Crystal record: Sr2MnGaO5 (Ima2)

The starting structure is Crystallography Open Database 1534040.

Method
VASP relaxed the atoms and the lattice in PBE+U, with PBE PAW potentials (O, Mn_pv, Ga_d, Sr_sv), a 520 eV cutoff, Gaussian smearing of 0.05 eV, U = 3.9 eV on Mn d and 4×4×4 k-points along the computed cell's own vectors. r2SCAN was run once at that geometry, with no U, from the same starting spins. The spins are collinear and spin–orbit coupling is left out, so no moment has an orbital part. An atom's moment is the part within a sphere round it, so the atoms' moments needn't add up to the cell's. In a test, such moments on V to Ni lay typically 0.2 to 0.4 μB from measured ordered moments. In a test, a search of spin orders like the one below ended with antiparallel spins for three in four known antiferromagnets, and with parallel ones for seven in eight ferromagnets.

Computing times, on virtual CPUs of a shared Intel Xeon server
Method | k-points | Work | Runs | Total CPU time
PBE+U (VASP) | 4×4×4 | 1 cell of 18 atoms, relaxed | 4 | 81 min
r2SCAN (VASP) | 4×4×4 | 1 cell of 18 atoms, fixed geometry | 1 | 43 min
A total includes any relaxation, mostly from another method's geometry, and further runs for band edges, spin states, other properties or references, whose cells and meshes can differ.

In a metal, r2SCAN tends to overstate moments. The PBE+U formation energy is against the pure elements, each relaxed by the same method but with no U on Mn. It includes the fitted corrections of Wang et al. (2021) that the Materials Project uses: −0.687 eV for each O and −1.668 eV for each Mn. In a test on known compounds, such values lay typically 0.05 eV per atom from measured enthalpies, and over 0.18 in one case of ten. It doesn't show whether the crystal is stable against other compounds.

Structure
The crystal is orthorhombic, Ima2 (No. 46), with a = 16.111 Å, b = 5.680 Å, c = 5.483 Å. These and the sites are of the conventional cell, and the computed one has 18 atoms.

Element | Site | Position | Spin moment in PBE+U (μB) | Spin moment in r2SCAN (μB)
O | 8c | 0.1450, 0.0519, 0.0261 | 0.02 | 0.03
O | 8c | 0.0072, 0.7474, 0.2530 | −0.04 | 0.01
O | 4b | 1/4, 0.6301, 0.1224 | 0.00 | 0.00
Mn | 4a | 0, 0, 0.0049 | 3.90 | 3.75
Ga | 4b | 1/4, 0.5701, 0.4664 | 0.02 | 0.02
Sr | 8c | 0.1116, 0.4822, 0.0005 | 0.00 | 0.00

Results
Property | Method and value
Net spin moment of the 18-atom cell | PBE+U gives 8.00 μB, r2SCAN gives 8.00 μB
Formation energy | PBE+U gives −2.674 eV/atom
Volume | PBE+U gives 13.94 Å³ per atom

In PBE+U the state given has parallel spins, and no gap or one of under 0.1 eV. Its spins started with sizes of 5 μB on Mn. The crystal was first relaxed from a start with parallel spins, and one other pattern of signs was then tried at that geometry. The first state is the one given. The other had antiparallel spins that cancel, and lay 20 meV per atom of Mn above it. An order that wasn't tried may lie lower. The relaxation kept the symmetry of the atoms and their starting spins. Any distortions of under 0.02 Å were then averaged out.

Experiment
The measured lattice constant a is 16.1898 Å (Crystallography Open Database entry 1533470, 2002; the middle of 3 reports), while PBE+U gives 16.111 Å. The measured lattice constant b is 5.5257 Å (Crystallography Open Database entry 1534040, 2002; the middle of 3 reports), while PBE+U gives 5.680 Å. The measured lattice constant c is 5.3863 Å (Crystallography Open Database entry 1534040, 2002; the middle of 3 reports), while PBE+U gives 5.483 Å. The measured ordered moment of Mn is 3.16 μB (Pomjakushin et al., 2002; it includes the orbital moment), while PBE+U gives 3.90 μB.